Relaxed structures: Pb3SnSe2Te2

In Pb3SnSe2Te2, every Pb atom was replaced by Ge, Cd or Hg. Each began in the structure of Pb3SnSe2Te2, and the atoms and the lattice relaxed within its symmetry.

Pb3SnSe2Te2 (P4mm), unstable to distortion according to a learned potential, relaxed in PBEsol (VASP):
{"group": "P4mm", "cell": {"a": 4.429, "c": 12.452}, "sites": [["Pb", "1a", 0, 0, 0.4907], ["Pb", "1b", 0.5, 0.5, 0.2428], ["Pb", "1b", 0.5, 0.5, 0.7605], ["Se", "1a", 0, 0, 0.2437], ["Se", "1b", 0.5, 0.5, 0.0024], ["Sn", "1a", 0, 0, 0.0069], ["Te", "1a", 0, 0, 0.7525], ["Te", "1b", 0.5, 0.5, 0.5006]]}

Ge3SnSe2Te2 (P4mm), unstable to distortion according to a learned potential, relaxed in PBEsol (VASP):
{"group": "P4mm", "cell": {"a": 4.138, "c": 11.786}, "sites": [["Ge", "1a", 0, 0, 0.4837], ["Ge", "1b", 0.5, 0.5, 0.2404], ["Ge", "1b", 0.5, 0.5, 0.7392], ["Se", "1a", 0, 0, 0.2614], ["Se", "1b", 0.5, 0.5, 0.0184], ["Sn", "1a", 0, 0, 0.0037], ["Te", "1a", 0, 0, 0.7493], ["Te", "1b", 0.5, 0.5, 0.504]]}

Cd3SnSe2Te2 (P4mm), unstable to distortion according to a learned potential, relaxed in r2SCAN (VASP):
{"group": "P4mm", "cell": {"a": 4.225, "c": 11.984}, "sites": [["Cd", "1a", 0, 0, 0.4908], ["Cd", "1b", 0.5, 0.5, 0.2459], ["Cd", "1b", 0.5, 0.5, 0.7645], ["Se", "1a", 0, 0, 0.2458], ["Se", "1b", 0.5, 0.5, 0.0091], ["Sn", "1a", 0, 0, 0.0139], ["Te", "1a", 0, 0, 0.7433], ["Te", "1b", 0.5, 0.5, 0.4868]]}

Cd3SnSe2Te2 (P4mm), unstable to distortion according to a learned potential, relaxed in PBEsol (VASP):
{"group": "P4mm", "cell": {"a": 4.18, "c": 11.78}, "sites": [["Cd", "1a", 0, 0, 0.4895], ["Cd", "1b", 0.5, 0.5, 0.2459], ["Cd", "1b", 0.5, 0.5, 0.7608], ["Se", "1a", 0, 0, 0.249], ["Se", "1b", 0.5, 0.5, 0.0075], ["Sn", "1a", 0, 0, 0.011], ["Te", "1a", 0, 0, 0.7447], ["Te", "1b", 0.5, 0.5, 0.4915]]}

Hg3SnSe2Te2 (P4mm), unstable to distortion according to a learned potential, relaxed in PBEsol (VASP):
{"group": "P4mm", "cell": {"a": 4.162, "c": 11.979}, "sites": [["Hg", "1a", 0, 0, 0.4922], ["Hg", "1b", 0.5, 0.5, 0.2462], ["Hg", "1b", 0.5, 0.5, 0.7579], ["Se", "1a", 0, 0, 0.2422], ["Se", "1b", 0.5, 0.5, 0.0097], ["Sn", "1a", 0, 0, 0.0136], ["Te", "1a", 0, 0, 0.7507], ["Te", "1b", 0.5, 0.5, 0.4875]]}

Cd3SnSe2Te2 (P4mm), held on the lattice of Pb3SnSe2Te2, relaxed in r2SCAN (VASP):
{"group": "P4mm", "cell": {"a": 4.481, "c": 12.765}, "sites": [["Cd", "1a", 0, 0, 0.4903], ["Cd", "1b", 0.5, 0.5, 0.2506], ["Cd", "1b", 0.5, 0.5, 0.7087], ["Se", "1a", 0, 0, 0.2602], ["Se", "1b", 0.5, 0.5, 0.0437], ["Sn", "1a", 0, 0, 0.0494], ["Te", "1a", 0, 0, 0.7222], ["Te", "1b", 0.5, 0.5, 0.4749]]}

Cd3SnSe2Te2 (P4mm), held on the lattice of Pb3SnSe2Te2, relaxed in PBEsol (VASP):
{"group": "P4mm", "cell": {"a": 4.421, "c": 12.492}, "sites": [["Cd", "1a", 0, 0, 0.4924], ["Cd", "1b", 0.5, 0.5, 0.2478], ["Cd", "1b", 0.5, 0.5, 0.7182], ["Se", "1a", 0, 0, 0.2585], ["Se", "1b", 0.5, 0.5, 0.035], ["Sn", "1a", 0, 0, 0.04], ["Te", "1a", 0, 0, 0.7306], ["Te", "1b", 0.5, 0.5, 0.4775]]}
